Computed properties of Ge4TeS3 (Pm-3m)

This crystal was modelled from SnS (Cmcm) by replacing Sn by Ge, then relaxing it anew from the rocksalt structure, then replacing 25% of the S by Te in an ordered pattern.

How was it computed?
VASP relaxed the cell in PBE, with PBE PAW potentials (S, Ge_d, Te), a 500 eV cutoff, Gaussian smearing of 0.02 eV. A copy was also relaxed with the machine-learned potential PET-MAD-S 1.6, MS2 (VASP) and RPBE (GPAW).

Computing times, on virtual CPUs of a shared server
Method | k-points | One run
PBE (VASP) | 5×5×5 | not given
RPBE (GPAW) | 5×5×5 | 40 s on 2 CPUs
MS2 (VASP) | 5×5×5 | not given
PBEsol0 (PySCF) | 3×3×3 | not given
PET-MAD-S 1.6 | n/a | under 1 s on 1 CPU
One run is the wall time to compute the 8-atom cell from scratch, at fixed geometry with those k-points, plus any analysis of its bands, orbitals and charges, which differs between methods.

A machine-learned potential finds that this structure, once disturbed, distorts and gains at least 84 meV per atom. The formation energy's elemental references include the S8 molecule.

Where are the atoms?
The crystal is cubic (Pm-3m). Its primitive cell in fractional coordinates:
a, b, c = 5.618, 5.618, 5.618 Å; α, β, γ = 90°, 90°, 90°
Te 0 0 0
S 0 0.5 0.5
S 0.5 0 0.5
S 0.5 0.5 0
Ge 0.5 0.5 0.5
Ge 0.5 0 0
Ge 0 0.5 0
Ge 0 0 0.5

What does the calculation predict?
Property | Method and value
Formation energy (eV/atom) | PBE gives −0.083, PET-MAD-S 1.6 gives −0.055, MS2 gives −0.076, RPBE gives −0.035
Volume per atom (Å³) | PBE gives 22.17, PET-MAD-S 1.6 gives 21.88, MS2 gives 21.36, RPBE gives 22.73
Bulk modulus (GPa) | PBE gives 59, PET-MAD-S 1.6 gives 60, RPBE gives 53
Shear modulus (GPa) | PBE gives 44, PET-MAD-S 1.6 gives 33, RPBE gives 42
Debye temperature from elasticity (K) | PBE gives 355, PET-MAD-S 1.6 gives 310, RPBE gives 347

It has no band gap in PBE.

What is known of its stability?
The polar vibrations of monochalcogenides of Ge, Sn or Pb are sensitive to the pseudopotential, the basis and, with a narrow gap or none, the k-mesh. Under one functional, two programs can differ on them by tens of cm⁻¹, and even on whether the cell is stable, so a difference between methods needn't come from the functional. At 0 K, PBE finds it unstable, with imaginary vibration at the zone centre (down to 143i cm⁻¹).